Relaxed structures: TiHf2NbO8

One point defect at a time was put into TiHf2NbO8: O vacancy (next to 1 Hf, 1 Nb and 1 Ti); Hf vacancy. The perfect cell has 36 atoms. Its lattice was held, and the atoms relaxed.

A neutral O vacancy (next to 1 Hf, 1 Nb and 1 Ti) in TiHf2NbO8 (C2/m), 36-atom cell, relaxed in LDA:
35
Lattice="-4.7126 3.0833 -4.7135 4.7476 3.0833 -4.7485 0.0175 -6.1667 -4.731" pbc="T T T"
O -1.351 -0.007 -10.901
O 1.001 -1.494 -10.423
O 0.925 1.563 -10.392
Ti 0.133 -0.116 -9.574
Ti 4.753 -3.074 -9.464
Nb 0.016 3.038 -9.456
O 3.868 -1.546 -8.59
O -0.874 -1.386 -8.561
O -0.902 4.619 -8.577
O -0.868 1.608 -8.514
O -3.321 -3.095 -8.059
O 1.454 0.013 -8.105
O 1.474 3.116 -8.094
O 1.372 -3.072 -8.048
O -3.272 0.005 -8.014
Hf -2.286 -1.573 -7.147
Hf 2.41 -1.529 -7.127
Hf 2.354 1.555 -7.09
Hf -2.329 1.519 -7.023
O 3.327 0.008 -6.163
O 3.374 3.102 -6.185
O -1.359 -3.092 -6.118
O -1.396 -0.032 -6.064
O -1.405 3.113 -6.081
O 0.954 -1.57 -5.664
O 0.936 -4.643 -5.619
O -3.827 1.545 -5.601
O 0.909 1.514 -5.626
Nb 0.052 -3.029 -4.738
Ti -0.014 0.055 -4.681
Nb -0.105 2.976 -4.623
O -0.884 -1.601 -3.789
O 1.388 -0.032 -3.307
Hf -2.306 1.549 -2.396
Hf 2.331 1.542 -2.392

A neutral Hf vacancy in TiHf2NbO8 (C2/m), 36-atom cell, relaxed in LDA:
{"group": "P-1", "cell": {"a": 7.344, "b": 7.389, "c": 7.772, "alpha": 86.47, "beta": 86.78, "gamma": 79.9}, "sites": [["Hf", "1c", 0, 0.5, 0], ["Hf", "2i", 0.1669, 0.671, 0.6572], ["Hf", "2i", 0.3338, 0.8485, 0.3098], ["Nb", "1e", 0.5, 0.5, 0], ["Nb", "2i", 0.1747, 0.1696, 0.67], ["O", "2i", 0.0539, 0.2445, 0.8946], ["O", "2i", 0.0853, 0.3836, 0.2352], ["O", "2i", 0.0855, 0.7905, 0.4299], ["O", "2i", 0.1144, 0.9261, 0.7677], ["O", "2i", 0.2112, 0.4106, 0.5644], ["O", "2i", 0.2265, 0.9481, 0.0962], ["O", "2i", 0.252, 0.552, 0.8992], ["O", "2i", 0.2769, 0.0981, 0.4299], ["O", "2i", 0.386, 0.5804, 0.2295], ["O", "2i", 0.4078, 0.1166, 0.7501], ["O", "2i", 0.4243, 0.7178, 0.5665], ["O", "2i", 0.443, 0.2717, 0.1097], ["Ti", "1a", 0, 0, 0], ["Ti", "2i", 0.3449, 0.3259, 0.3215]]}
